Relaxed structures: CdSnO3

Films of CdSnO3 with (11-20) faces were cut to different thicknesses. Each has the bulk's composition, and bare surfaces. Indices refer to the conventional cell of the ordered crystal (R3c). The in-plane lattice was held at the bulk's, and all atoms relaxed.

The (11-20) surface of CdSnO3 (R3c), 5.5 Å film, relaxed in HSE06:
20
Lattice="7.9064 -0.0121 0 -0.2044 5.6618 0 0 0 18.0421" pbc="T T F"
O 1.821 4.106 6.677
O 6.014 2.131 6.829
Cd 7.788 3.199 7.141
O 3.702 0.684 7.242
Cd 3.665 2.925 7.18
O 7.444 5.476 7.686
Sn 1.827 0.046 7.831
Sn 5.685 0.501 7.885
O 1.641 1.982 8.398
O 5.019 4.271 8.428
O 5.121 1.441 9.615
O 1.539 4.813 9.644
Sn 1.725 2.877 10.211
Sn 5.582 3.332 10.158
O 7.546 2.645 10.356
O 3.6 3.515 10.8
Cd 3.767 0.094 10.863
Cd 7.89 0.368 10.901
O 5.911 4.962 11.213
O 1.923 1.275 11.365

The (11-20) surface of CdSnO3 (R3c), 5.5 Å film, relaxed in PBEsol:
20
Lattice="7.9218 0.0001 0 -0.1961 5.667 0 0 0 18.0421" pbc="T T F"
O 1.747 4.09 6.68
O 6.051 2.166 6.885
O 3.735 0.679 7.093
Cd 3.648 2.926 7.164
Cd 7.8 3.182 7.503
Sn 1.904 0.044 7.81
Sn 5.661 0.519 7.904
O 7.473 5.521 8.025
O 1.793 1.996 8.388
O 4.92 4.293 8.418
O 5.018 1.459 9.624
O 1.695 4.83 9.654
O 7.572 2.687 10.018
Sn 5.563 3.353 10.138
Sn 1.806 2.877 10.232
Cd 7.898 0.349 10.539
Cd 3.746 0.093 10.878
O 3.637 3.512 10.949
O 5.953 5 11.157
O 1.845 1.257 11.362

The (11-20) surface of CdSnO3 (R3c), 5.5 Å film, relaxed in r2SCAN:
20
Lattice="7.9169 0.0063 0 -0.1915 5.6606 0 0 0 18.0421" pbc="T T F"
O 1.744 4.094 6.687
O 6.029 2.158 6.872
O 3.728 0.66 7.117
Cd 3.659 2.931 7.147
Cd 7.79 3.181 7.476
Sn 1.891 0.051 7.811
Sn 5.656 0.516 7.895
O 7.474 5.554 8.008
O 1.798 1.99 8.404
O 4.955 4.288 8.426
O 5.051 1.457 9.616
O 1.703 4.82 9.638
O 7.57 2.723 10.034
Sn 5.56 3.346 10.147
Sn 1.795 2.881 10.232
Cd 7.885 0.351 10.567
Cd 3.755 0.101 10.895
O 3.633 3.491 10.925
O 5.933 4.988 11.17
O 1.84 1.264 11.355

The (11-20) surface of CdSnO3 (R3c), 8.3 Å film, relaxed in HSE06:
30
Lattice="7.9064 -0.0121 0 -0.2044 5.6618 0 0 0 20.808" pbc="T T F"
O 1.742 4.13 6.709
O 6.083 2.104 6.796
O 3.725 0.727 7.074
Cd 3.618 2.984 7.326
Cd -0.1 3.154 7.46
Sn 1.915 0.133 7.755
Sn 5.661 0.454 7.758
O 7.495 5.597 7.948
O 1.813 2.011 8.564
O 4.947 4.289 8.583
O 5.225 1.311 9.516
O 1.91 4.888 9.544
O 7.514 3.189 9.832
Cd 7.63 5.621 10.217
Sn 1.596 3.062 10.414
Sn 5.549 3.056 10.394
Cd 3.677 5.627 10.591
O 3.561 3.195 10.976
O 1.272 1.317 11.292
O 5.863 4.882 11.264
O 5.766 2.005 12.244
O 0.993 4.296 12.225
O 3.542 5.603 12.86
Sn 5.869 0.127 13.053
Sn 1.708 0.46 13.051
Cd 3.853 3.148 13.348
Cd 7.571 2.978 13.482
O 7.678 0.721 13.734
O 2.13 2.11 14.013
O 5.695 4.124 14.099

The (11-20) surface of CdSnO3 (R3c), 8.3 Å film, relaxed in PBEsol:
30
Lattice="7.9218 0.0001 0 -0.1961 5.667 0 0 0 20.808" pbc="T T F"
O 1.764 4.118 6.686
O 6.092 2.157 6.815
O 3.744 0.742 7.019
Cd 3.635 2.987 7.357
Cd -0.076 3.151 7.474
Sn 1.936 0.131 7.738
Sn 5.674 0.467 7.749
O 7.518 5.586 7.938
O 1.827 2.027 8.546
O 4.932 4.305 8.605
O 5.2 1.312 9.519
O 1.924 4.908 9.551
O 7.533 3.204 9.804
Cd 7.652 5.629 10.203
Sn 1.603 3.068 10.425
Sn 5.564 3.068 10.383
Cd 3.691 5.629 10.606
O 3.572 3.204 11.004
O 1.239 1.312 11.289
O 5.885 4.908 11.257
O 0.971 4.305 12.203
O 5.787 2.027 12.262
O 3.557 5.586 12.87
Sn 5.897 0.131 13.07
Sn 1.714 0.467 13.059
Cd 3.885 3.151 13.334
Cd 7.595 2.987 13.451
O 7.705 0.742 13.789
O 2.131 2.157 13.993
O 5.725 4.118 14.122

The (11-20) surface of CdSnO3 (R3c), 8.3 Å film, relaxed in r2SCAN:
30
Lattice="7.9169 0.0063 0 -0.1915 5.6606 0 0 0 20.808" pbc="T T F"
O 1.757 4.116 6.693
O 6.06 2.156 6.815
O 3.741 0.712 7.048
Cd 3.65 2.989 7.335
Cd -0.088 3.145 7.471
Sn 1.922 0.133 7.735
Sn 5.669 0.464 7.749
O 7.514 5.615 7.933
O 1.834 2.015 8.557
O 4.957 4.305 8.615
O 5.236 1.321 9.515
O 1.919 4.894 9.534
O 7.534 3.202 9.821
Cd 7.643 5.651 10.217
Sn 1.608 3.071 10.419
Sn 5.566 3.074 10.389
Cd 3.685 5.648 10.591
O 3.575 3.199 10.987
O 1.278 1.318 11.293
O 5.878 4.897 11.274
O 0.998 4.302 12.193
O 5.793 2.018 12.251
O 3.556 5.611 12.875
Sn 5.881 0.137 13.073
Sn 1.711 0.461 13.059
Cd 3.87 3.148 13.337
Cd 7.609 2.992 13.473
O 7.699 0.715 13.76
O 2.102 2.153 13.993
O 5.715 4.12 14.115

The (11-20) surface of CdSnO3 (R3c), 11.1 Å film, relaxed in HSE06:
40
Lattice="7.9064 -0.0121 0 -0.2044 5.6618 0 0 0 23.5739" pbc="T T F"
O 1.764 4.121 6.723
O 6.083 2.132 6.765
O 3.738 0.734 7.116
Cd 3.635 2.989 7.338
Cd -0.1 3.177 7.444
Sn 1.922 0.118 7.785
Sn 5.699 0.485 7.753
O 7.511 5.616 7.954
O 1.822 1.992 8.598
O 4.965 4.32 8.598
O 5.339 1.343 9.515
O 1.928 4.886 9.562
O 7.531 3.259 9.783
Cd 7.604 5.638 10.305
Sn 1.587 3.012 10.403
Sn 5.594 3.127 10.366
Cd 3.925 0 10.509
O 3.579 3.122 10.902
O 5.817 4.907 11.391
O 1.155 1.341 11.477
O 1.053 4.172 12.097
O 5.92 2.076 12.183
O 3.681 0.291 12.671
Cd 3.823 2.831 13.064
Sn 1.689 0.181 13.171
Sn 5.697 0.296 13.208
Cd 7.706 2.807 13.269
O 7.633 0.428 13.791
O 2.03 2.055 14.012
O 5.237 4.174 14.059
O 5.068 1.489 14.976
O 1.719 4.823 14.976
O 7.614 2.785 15.62
Sn 1.82 2.949 15.789
Sn 5.596 3.316 15.821
Cd 0.002 0.346 16.13
Cd 3.737 0.158 16.236
O 3.636 3.565 16.458
O 5.981 4.963 16.809
O 1.866 1.29 16.851

The (11-20) surface of CdSnO3 (R3c), 11.1 Å film, relaxed in PBEsol:
40
Lattice="7.9218 0.0001 0 -0.1961 5.667 0 0 0 23.5739" pbc="T T F"
O 1.786 4.11 6.697
O 6.098 2.183 6.77
O 3.755 0.753 7.061
Cd 3.652 2.995 7.364
Cd -0.075 3.174 7.454
Sn 5.714 0.501 7.736
Sn 1.942 0.117 7.767
O 7.536 5.609 7.946
O 1.838 2.012 8.572
O 4.952 4.338 8.609
O 5.332 1.34 9.518
O 1.924 4.906 9.573
O 7.554 3.269 9.754
Cd 7.624 5.65 10.284
Sn 1.594 3.009 10.408
Sn 5.615 3.134 10.366
Cd 3.74 5.648 10.499
O 3.59 3.153 10.924
O 5.851 4.931 11.383
O 1.126 1.334 11.477
O 1.028 4.167 12.097
O 5.949 2.098 12.191
O 3.688 0.32 12.65
Cd 3.838 2.814 13.075
Sn 1.692 0.175 13.166
Sn 5.713 0.3 13.208
Cd 7.722 2.816 13.29
O 7.652 0.435 13.82
O 2.022 2.073 14.001
O 5.234 4.174 14.055
O 5.05 1.504 14.965
O 1.74 4.846 15.002
O 7.634 2.775 15.628
Sn 1.844 2.95 15.807
Sn 5.616 3.334 15.838
Cd 0.023 0.341 16.12
Cd 3.751 0.162 16.21
O 3.657 3.586 16.513
O 5.999 5.017 16.804
O 1.884 1.277 16.877

The (11-20) surface of CdSnO3 (R3c), 11.1 Å film, relaxed in r2SCAN:
40
Lattice="7.9169 0.0063 0 -0.1915 5.6606 0 0 0 23.5739" pbc="T T F"
O 1.782 4.107 6.706
O 6.062 2.183 6.776
O 3.752 0.725 7.093
Cd 3.666 2.995 7.341
Cd -0.088 3.167 7.453
Sn 5.708 0.494 7.735
Sn 1.928 0.118 7.765
O 7.533 5.631 7.929
O 1.837 1.997 8.585
O 4.974 4.336 8.62
O 5.374 1.343 9.514
O 1.93 4.895 9.558
O 7.552 3.279 9.773
Cd 7.803 0.013 10.294
Sn 1.597 3.017 10.403
Sn 5.611 3.139 10.365
Cd 3.925 0.019 10.498
O 3.591 3.119 10.902
O 5.839 4.92 11.396
O 1.155 1.343 11.477
O 1.06 4.174 12.097
O 5.935 2.089 12.178
O 3.687 0.289 12.672
Cd 3.829 2.849 13.075
Sn 1.693 0.187 13.171
Sn 5.707 0.308 13.209
Cd 7.707 2.843 13.28
O 7.648 0.448 13.801
O 2.026 2.065 14.016
O 5.278 4.174 14.06
O 5.07 1.505 14.954
O 1.741 4.827 14.988
O 7.628 2.801 15.645
Sn 1.832 2.948 15.809
Sn 5.612 3.325 15.839
Cd 0.007 0.337 16.121
Cd 3.762 0.165 16.232
O 3.656 3.556 16.481
O 5.966 5.013 16.798
O 1.878 1.277 16.868
